Relaxed structures: MgZn2Te3

In MgZn2Te3, one Mg atom in 4 was replaced by Al, Ca or Sb. All runs used one cell of 24 atoms, in which the atoms and the lattice relaxed.

MgZn2Te3 (P21), relaxed in SG4 (VASP):
{"group": "P2_1", "cell": {"a": 6.213, "b": 6.188, "c": 9.753, "beta": 108.57}, "sites": [["Mg", "2a", 0.0854, 0.2499, 0.171], ["Te", "2a", 0.0878, 0.0129, 0.6595], ["Te", "2a", 0.2676, 0.5, 0], ["Te", "2a", 0.4283, 0.9872, 0.3405], ["Zn", "2a", 0.2517, 0.7501, 0.5033], ["Zn", "2a", 0.4153, 0.25, 0.8308]]}

MgZn2Te3 (started in P21), relaxed in HSE06 (our DFT code):
{"group": "C222_1", "cell": {"a": 6.267, "b": 18.728, "c": 6.25}, "sites": [["Mg", "4b", 0, 0.0851, 0.25], ["Te", "4a", 0.2354, 0.5, 0.5], ["Te", "8c", 0.2431, 0.3304, 0.0103], ["Zn", "4b", 0, 0.2511, 0.75], ["Zn", "4b", 0, 0.4155, 0.25]]}

Al substituting for Mg in MgZn2Te3 (P21), 1 in 4, relaxed in r2SCAN (our DFT code):
24
Lattice="6.2761 -0.003 6.2732 -6.2725 0.0026 6.2697 3.1413 -9.2328 0.0013" pbc="T T T"
Al 3.141 -7.645 1.578
Zn 0.011 -4.665 1.583
Te 1.506 -9.179 3.092
Te 1.613 -3.141 3.061
Te 4.732 -6.149 3.177
Zn 6.28 -7.699 4.71
Zn 0.007 -7.649 4.705
Zn -3.121 -4.594 4.713
Zn 3.12 -4.612 4.691
Mg 0.013 -1.558 4.692
Te 7.84 -6.166 6.24
Te 1.522 -6.087 6.212
Te -1.506 -9.159 6.318
Te 4.687 -3.179 6.318
Te -1.635 -3.097 6.331
Te 1.675 -0.016 6.283
Mg 3.144 -7.66 7.835
Zn -0.012 -4.61 7.819
Zn 3.162 -1.599 7.811
Zn -3.152 -1.542 7.861
Te 1.62 -3.134 9.358
Te -1.66 0 9.404
Te 4.751 -6.101 9.482
Mg -0.002 -1.559 10.985

Al substituting for Mg in MgZn2Te3 (P21), 1 in 4, relaxed in PBEsol (our DFT code):
24
Lattice="6.2284 -0.0015 6.2229 -6.2323 0.0041 6.2268 3.1193 -9.1788 -0.0028" pbc="T T T"
Al 3.118 -7.602 1.568
Zn 0.012 -4.644 1.569
Te 1.603 -3.127 3.026
Te 1.478 -9.126 3.07
Te 4.702 -6.103 3.158
Zn 6.232 -7.661 4.67
Zn 0.005 -7.594 4.669
Zn -3.104 -4.563 4.68
Zn 3.096 -4.578 4.651
Mg 0.01 -1.554 4.656
Te 7.778 -6.122 6.18
Te 1.502 -6.038 6.158
Te 1.67 -0.018 6.239
Te -1.487 -9.101 6.268
Te 4.65 -3.166 6.273
Te -1.634 -3.082 6.292
Mg 3.117 -7.609 7.77
Zn -0.02 -4.583 7.761
Zn 3.141 -1.593 7.752
Zn -3.137 -1.531 7.801
Te 1.608 -3.12 9.277
Te -1.664 0.003 9.334
Te 4.714 -6.054 9.413
Mg -0.004 -1.55 10.902

Al substituting for Mg in MgZn2Te3 (P21), 1 in 4, relaxed in SG4 (VASP):
24
Lattice="6.2287 -0.0009 6.2246 -6.2324 0.0038 6.2284 3.1187 -9.1455 -0.003" pbc="T T T"
Al 3.118 -7.569 1.568
Zn 0.012 -4.638 1.571
Te 1.597 -3.117 3.027
Te 1.481 -9.089 3.066
Te 4.702 -6.082 3.156
Zn 3.094 -4.563 4.648
Zn 0.006 -7.574 4.672
Zn 6.231 -7.63 4.672
Zn -3.103 -4.545 4.684
Mg 0.01 -1.542 4.656
Te 7.78 -6.103 6.18
Te 1.501 -6.015 6.158
Te 1.671 -0.017 6.242
Te -1.491 -9.063 6.273
Te 4.654 -3.162 6.271
Te -1.637 -3.063 6.293
Zn 3.148 -1.589 7.75
Mg 3.115 -7.582 7.771
Zn -0.023 -4.563 7.761
Zn -3.143 -1.523 7.808
Te 1.609 -3.107 9.28
Te -1.663 0.002 9.338
Te 4.711 -6.036 9.419
Mg -0.002 -1.542 10.908

Ca substituting for Mg in MgZn2Te3 (P21), 1 in 4, relaxed in r2SCAN (our DFT code):
24
Lattice="6.3139 -0.0069 6.2778 -6.3182 0.0081 6.2822 3.1692 -9.3914 -0.002" pbc="T T T"
Ca 3.172 -7.8 1.515
Te 1.633 -3.189 3.085
Te -1.747 -0.11 3.222
Te 4.851 -6.096 3.289
Zn 0.012 -7.825 4.706
Zn 6.318 -7.773 4.707
Mg 0.012 -1.623 4.749
Zn 3.151 -4.647 4.751
Te 7.751 -6.052 6.125
Te 1.541 -6.227 6.204
Te -4.532 -0.159 6.191
Te 4.842 -9.359 6.274
Te -1.593 -3.233 6.367
Te 4.657 -3.146 6.37
Zn 0.04 -4.738 7.843
Zn 3.112 -1.57 7.839
Mg 3.163 -7.79 7.863
Zn 6.271 -4.667 7.865
Zn -3.102 -1.639 7.868
Te 1.628 -3.192 9.3
Te 1.481 -9.381 9.436
Te 4.792 -6.203 9.503
Mg -0.009 -1.649 10.949
Zn 3.164 -4.63 10.952

Ca substituting for Mg in MgZn2Te3 (P21), 1 in 4, relaxed in PBEsol (our DFT code):
24
Lattice="6.2724 -0.009 6.2289 -6.2793 0.0099 6.2358 3.152 -9.3171 -0.0023" pbc="T T T"
Ca 3.152 -7.738 1.491
Te 1.628 -3.169 3.054
Te -1.742 -0.103 3.193
Te 4.817 -6.05 3.264
Zn 0.013 -7.76 4.67
Zn 6.279 -7.711 4.669
Zn 3.13 -4.61 4.713
Mg 0.013 -1.612 4.713
Te 1.527 -6.173 6.149
Te 7.698 -5.997 6.072
Te -4.493 -0.158 6.145
Te 4.825 -9.281 6.226
Te -1.587 -3.211 6.329
Te 4.621 -3.131 6.33
Mg 3.144 -7.724 7.806
Zn 0.037 -4.709 7.783
Zn 6.231 -4.635 7.807
Zn -3.081 -1.623 7.813
Zn 3.091 -1.557 7.777
Te 1.623 -3.175 9.221
Te 1.462 -9.306 9.369
Te 4.766 -6.147 9.441
Zn 3.146 -4.588 10.871
Mg -0.011 -1.646 10.866

Ca substituting for Mg in MgZn2Te3 (P21), 1 in 4, relaxed in SG4 (VASP):
24
Lattice="6.2683 -0.0127 6.2248 -6.2767 0.0145 6.2332 3.1565 -9.3096 -0.0035" pbc="T T T"
Ca 3.161 -7.735 1.457
Te 1.627 -3.165 3.058
Te -1.732 -0.099 3.187
Te 4.808 -6.047 3.26
Zn -3.123 -4.561 4.641
Zn 0.021 -7.756 4.663
Zn 6.276 -7.701 4.665
Zn 3.128 -4.606 4.714
Mg 0.014 -1.607 4.713
Te 1.531 -6.174 6.147
Te 7.684 -5.978 6.064
Te -4.477 -0.176 6.131
Te 4.824 -9.268 6.224
Te -1.578 -3.207 6.33
Te 4.617 -3.127 6.329
Mg 3.146 -7.718 7.807
Zn 0.041 -4.715 7.779
Zn 6.221 -4.63 7.81
Zn -3.071 -1.623 7.818
Zn 3.088 -1.549 7.771
Te 1.623 -3.173 9.21
Te 1.467 -9.294 9.373
Te 4.763 -6.143 9.443
Mg -0.012 -1.654 10.856

Ca substituting for Mg in MgZn2Te3 (P21), 1 in 4, relaxed in HSE06 (our DFT code):
24
Lattice="6.3287 -0.0055 6.2975 -6.3326 0.0065 6.3014 3.1742 -9.4344 -0.0017" pbc="T T T"
Ca 3.176 -7.837 1.53
Te 1.631 -3.199 3.1
Te -1.746 -0.116 3.239
Te 4.863 -6.123 3.298
Zn 0.01 -7.862 4.722
Zn 6.332 -7.813 4.722
Zn 3.159 -4.668 4.766
Mg 0.011 -1.633 4.767
Te 7.771 -6.085 6.148
Te 1.547 -6.259 6.23
Te -4.553 -0.158 6.206
Te 4.842 -9.404 6.292
Te -1.595 -3.246 6.38
Te 4.673 -3.153 6.383
Mg 3.169 -7.829 7.886
Zn 0.04 -4.755 7.868
Zn 6.286 -4.685 7.886
Zn -3.113 -1.643 7.889
Zn 3.12 -1.575 7.865
Te 1.628 -3.201 9.336
Te 1.491 -9.426 9.462
Te 4.798 -6.236 9.523
Zn 3.171 -4.655 10.984
Mg -0.009 -1.653 10.981

Sb substituting for Mg in MgZn2Te3 (P21), 1 in 4, relaxed in r2SCAN (our DFT code):
24
Lattice="6.3323 -0.0842 6.2094 -6.332 0.0428 6.209 3.2607 -9.4101 0.0312" pbc="T T T"
Sb 2.834 -8.265 0.928
Zn -0.04 -4.578 1.671
Te 4.727 -6.365 3.069
Te 1.73 -3.194 3.096
Te -1.732 -0.044 3.188
Zn 6.308 -7.793 4.605
Zn 3.308 -4.751 4.641
Zn 0.157 -7.684 4.714
Zn -3.133 -4.56 4.686
Mg 0.093 -1.604 4.699
Te 7.672 -6.037 6.062
Te 1.68 -6.184 6.212
Te -4.256 -0.156 6.152
Te 4.969 -9.391 6.281
Te -1.499 -3.236 6.319
Te 4.705 -3.19 6.334
Mg 3.26 -7.827 7.816
Zn 0.034 -4.824 7.839
Zn 3.101 -1.654 7.783
Zn -2.933 -1.658 7.878
Te 1.603 -3.224 9.288
Te 1.637 -9.374 9.458
Te 4.849 -6.237 9.486
Mg 0.058 -1.564 10.981

Sb substituting for Mg in MgZn2Te3 (P21), 1 in 4, relaxed in PBEsol (our DFT code):
24
Lattice="6.2849 -0.0909 6.1545 -6.2859 0.0322 6.1552 3.2346 -9.33 0.044" pbc="T T T"
Sb 2.815 -8.226 0.904
Zn -0.035 -4.549 1.665
Te 4.655 -6.346 3.016
Te 1.725 -3.174 3.068
Te -1.737 -0.044 3.16
Zn 6.244 -7.728 4.56
Zn 3.293 -4.716 4.593
Zn 0.161 -7.595 4.672
Zn -3.119 -4.524 4.655
Mg 0.087 -1.592 4.659
Te 7.612 -6.004 6.008
Te -4.178 -0.148 6.101
Te 4.954 -9.323 6.239
Te 1.672 -6.116 6.163
Te -1.489 -3.226 6.276
Te 4.667 -3.182 6.292
Mg 3.231 -7.775 7.748
Zn 3.068 -1.666 7.729
Zn 0.023 -4.806 7.788
Zn -2.899 -1.658 7.825
Te 1.571 -3.212 9.227
Te 1.62 -9.301 9.402
Te 4.808 -6.184 9.413
Mg 0.054 -1.541 10.927

Sb substituting for Mg in MgZn2Te3 (P21), 1 in 4, relaxed in SG4 (VASP):
24
Lattice="6.2669 -0.0936 6.1481 -6.2684 0.0264 6.1492 3.2233 -9.3164 0.0503" pbc="T T T"
Sb 2.777 -8.258 0.873
Zn -0.036 -4.547 1.674
Te 4.608 -6.365 2.99
Te 1.721 -3.17 3.072
Te -1.729 -0.048 3.165
Zn 6.221 -7.705 4.545
Zn 3.299 -4.713 4.584
Zn 0.164 -7.573 4.67
Zn -3.112 -4.509 4.658
Mg 0.092 -1.586 4.665
Te 7.592 -6 6.005
Te -4.153 -0.144 6.097
Te 4.957 -9.306 6.24
Te 1.674 -6.099 6.164
Te -1.477 -3.224 6.275
Te 4.658 -3.181 6.29
Mg 3.221 -7.772 7.736
Zn 3.055 -1.674 7.732
Zn 0.011 -4.82 7.796
Zn -2.887 -1.665 7.826
Te 1.55 -3.212 9.228
Te 1.619 -9.287 9.4
Te 4.784 -6.18 9.408
Mg 0.053 -1.534 10.929

Sb substituting for Mg in MgZn2Te3 (P21), 1 in 4, relaxed in HSE06 (our DFT code):
24
Lattice="6.3393 -0.0847 6.2274 -6.3456 0.0377 6.2336 3.2623 -9.4443 0.0337" pbc="T T T"
Sb 2.816 -8.302 0.958
Zn -0.035 -4.592 1.667
Te 4.72 -6.407 3.071
Te 1.727 -3.2 3.113
Te -1.729 -0.055 3.219
Zn 6.317 -7.828 4.619
Zn 0.149 -7.71 4.736
Zn 3.311 -4.778 4.653
Zn -3.136 -4.581 4.695
Mg 0.097 -1.615 4.729
Te 7.696 -6.071 6.081
Te 1.68 -6.21 6.244
Te -4.293 -0.145 6.18
Te 4.969 -9.426 6.307
Te -1.508 -3.242 6.339
Te 4.716 -3.196 6.34
Mg 3.258 -7.861 7.841
Zn 3.108 -1.662 7.809
Zn 0.018 -4.847 7.873
Zn -2.952 -1.659 7.905
Te 1.596 -3.236 9.322
Te 1.644 -9.411 9.491
Te 4.853 -6.263 9.5
Mg 0.053 -1.573 11.014
